Relaxed structures: CdSnHg2Se4

Biaxial strain was applied to CdSnHg2Se4 in the (001) plane. Positive strain is tensile. Indices refer to the conventional cell of the ordered crystal (Pmmm). On the tetragonal axes of the simpler crystal in which Cd and Sn aren't told apart, (001) is of the type {100}. The atoms and the rest of the lattice relaxed, so that the only stress is the imposed one.

CdSnHg2Se4 (Pmmm), unstable to distortion according to a learned potential, relaxed in PBEsol (VASP):
{"group": "Pmmm", "cell": {"a": 4.064, "b": 5.722, "c": 8.078}, "sites": [["Cd", "1a", 0, 0, 0], ["Hg", "2t", 0.5, 0.5, 0.2464], ["Se", "1e", 0, 0.5, 0], ["Se", "1g", 0, 0.5, 0.5], ["Se", "2s", 0.5, 0, 0.243], ["Sn", "1c", 0, 0, 0.5]]}

CdSnHg2Se4 (Pmmm), -1.5% biaxial strain in the (001) plane, relaxed in PBEsol (VASP):
{"group": "Pmmm", "cell": {"a": 4.003, "b": 5.636, "c": 8.203}, "sites": [["Cd", "1a", 0, 0, 0], ["Hg", "2t", 0.5, 0.5, 0.2464], ["Se", "1e", 0, 0.5, 0], ["Se", "1g", 0, 0.5, 0.5], ["Se", "2s", 0.5, 0, 0.244], ["Sn", "1c", 0, 0, 0.5]]}

CdSnHg2Se4 (Pmmm), -3% biaxial strain in the (001) plane, relaxed in PBEsol (VASP):
{"group": "Pmmm", "cell": {"a": 3.942, "b": 5.55, "c": 8.347}, "sites": [["Cd", "1a", 0, 0, 0], ["Hg", "2t", 0.5, 0.5, 0.2461], ["Se", "1e", 0, 0.5, 0], ["Se", "1g", 0, 0.5, 0.5], ["Se", "2s", 0.5, 0, 0.2454], ["Sn", "1c", 0, 0, 0.5]]}

CdSnHg2Se4 (Pmmm), -4.5% biaxial strain in the (001) plane, relaxed in PBEsol (VASP):
{"group": "Pmmm", "cell": {"a": 3.881, "b": 5.465, "c": 8.507}, "sites": [["Cd", "1a", 0, 0, 0], ["Hg", "2t", 0.5, 0.5, 0.2455], ["Se", "1e", 0, 0.5, 0], ["Se", "1g", 0, 0.5, 0.5], ["Se", "2s", 0.5, 0, 0.2468], ["Sn", "1c", 0, 0, 0.5]]}

CdSnHg2Se4 (Pmmm), -4.5% biaxial strain in the (001) plane, other dimensions held, relaxed in PBEsol (VASP):
{"group": "Pmmm", "cell": {"a": 3.881, "b": 5.465, "c": 8.078}, "sites": [["Cd", "1a", 0, 0, 0], ["Hg", "2t", 0.5, 0.5, 0.247], ["Se", "1e", 0, 0.5, 0], ["Se", "1g", 0, 0.5, 0.5], ["Se", "2s", 0.5, 0, 0.245], ["Sn", "1c", 0, 0, 0.5]]}
